Trigonal ZrSn4S8Se2 from first principles

ZrSn4S8Se2 was built from HfSn4S8Se2 (P3m1; itself made from SnS2 by substitution) by replacing Hf by Zr.

Structure relaxed by PBE+D3(BJ) in the program VASP. Also run on that structure: the hybrid HSE06@PBE (GPAW). Relaxed separately: the machine-learned potential PET-MAD-S 1.6+D3(BJ).

Computing times, on virtual CPUs of a shared server
Method | k-points | One run
PBE+D3(BJ) (VASP) | 7×7×1 | not given
r2SCAN (VASP) | 7×7×1 | not given
HSE06@PBE (GPAW) | 4×4×1 | 2.5 min on 4 CPUs
PET-MAD-S 1.6+D3(BJ) | n/a | under 1 s on 1 CPU
One run is the wall time to compute the 15-atom cell from scratch, at fixed geometry with those k-points, plus any analysis of its bands, orbitals and charges, which differs between methods.

The formation energy's elemental references include the S8 molecule.

The crystal is trigonal, P3m1 (No. 156), with a = 3.695 Å, c = 29.158 Å. Its sites are S 1b (1/3, 2/3, 0.0529), 1c (2/3, 1/3, 0.1493), 1b (1/3, 2/3, 0.2477), 1b (1/3, 2/3, 0.4533), 1c (2/3, 1/3, 0.5491), 1b (1/3, 2/3, 0.6498), 1c (2/3, 1/3, 0.7462), 1c (2/3, 1/3, 0.9521); Se 1c (2/3, 1/3, 0.3467), 1b (1/3, 2/3, 0.8528); Sn 1a (0, 0, 0.0026), 1a (0, 0, 0.4027), 1a (0, 0, 0.5995), 1a (0, 0, 0.7968); Zr 1a (0, 0, 0.1984).

Method | Band gap (eV) | Formation energy (eV/atom) | Volume per atom (Å³) | Bulk modulus (GPa)
PBE+D3(BJ) | 0.53 | −0.714 | 22.98 | n/a
HSE06@PBE | 1.35 | n/a | n/a | n/a
PET-MAD-S 1.6+D3(BJ) | n/a | −0.819 | 23.47 | 39

In PBE+D3(BJ) the gap is indirect; the valence edge is mainly Se p; the conduction edge is mainly Zr d and S p.

At 0 K, PET-MAD-S 1.6+D3(BJ) finds no imaginary vibration in a supercell of 60 atoms.